Tetragonal NbVAu2 from first principles

This crystal was derived from NbRh (P4/mmm) by replacing Rh by Au, then replacing 50% of the Nb by V in an ordered pattern.

We optimised the atoms and lattice with plane-wave r2SCAN in our DFT code, keeping the symmetry. For comparison we relaxed it with the hybrid HSE06 (our DFT code), PBEsol (our DFT code) and the machine-learned potential PET-OMat-S.

Computing times, on virtual CPUs of a shared AMD EPYC server
Method | k-points | One run
r2SCAN (our DFT code) | 10×10×9 | 39 s on 1 CPU
r2SCAN (VASP) | 10×10×9 | not given
PBEsol (our DFT code) | 10×10×9 | 27 s on 1 CPU
rSCAN (GPAW) | 10×10×9 | not given
HSE06 (our DFT code) | 8×8×7 | 30 s on 4 CPUs
HSE03 (our DFT code) | 8×8×7 | 27 s on 4 CPUs
PET-OMat-S | n/a | under 1 s on 1 CPU
PBEsol+DMFT (w2dynamics) | 12×12×12 | not given
One run is the wall time to compute the 4-atom cell from scratch, at fixed geometry with those k-points, plus any analysis of its bands, orbitals and charges, which differs between methods. DMFT's k-points and times are for primitive cells, which can have fewer atoms, and one run covers its bands and all the iterations of its loop.

The Fermi velocity is from interpolated bands, which at times puts it 10 to 20% too low. HSE06 tends to make a metal's bands too wide and its moments too large, so a GGA is often nearer to measurement. The density of states is a broadened average over interpolated bands, and can be 20% or more from the value at the Fermi level itself.

Property | r2SCAN | HSE06 | PBEsol | PET-OMat-S
Formation energy (eV/atom) | −0.024 | 0.019 | −0.051 | −0.020
Volume per atom (Å³) | 16.31 | 16.26 | 15.90 | 16.71
Bulk modulus (GPa) | n/a | 194 | 199 | 157
Density of states at E_F (states/eV per atom) | 1.09 | 0.62 | 1.10 | n/a
Shear modulus (GPa) | n/a | n/a | 67 | 60
Debye temperature from elasticity (K) | n/a | n/a | 292 | 276
Highest phonon at Γ (cm⁻¹) | 201 | 196 | 210 | 188
Mean Fermi velocity (10⁵ m/s) | 3.6 | 4.9 | 3.6 | n/a

It has no band gap in r2SCAN, and the states at the Fermi level are mainly V d and Nb d. It has none in HSE06 or HSE03 either. Dynamical mean-field theory (PBEsol+DMFT in w2dynamics; U = 3 eV and J = 0.48 eV on Nb d; U = 4.9 eV and J = 0.64 eV on V d) describes the paramagnet at 600 K. Such results depend on U and J. The paramagnet is a Fermi liquid. It has a mass enhancement of 1.5 and unscreened d moments of up to 0.9 μB.

At 0 K, r2SCAN finds no imaginary vibration at the zone centre.

The crystal is tetragonal (P4/mmm). Its primitive cell in POSCAR format:
NbVAu2
1.0
0 -2.7927 2.7927
0 2.7927 2.7927
-4.1824 0 0
V Nb Au
1 1 2
Direct
0 0 0
0.5 0.5 0
0 0.5 0.5
0.5 0 0.5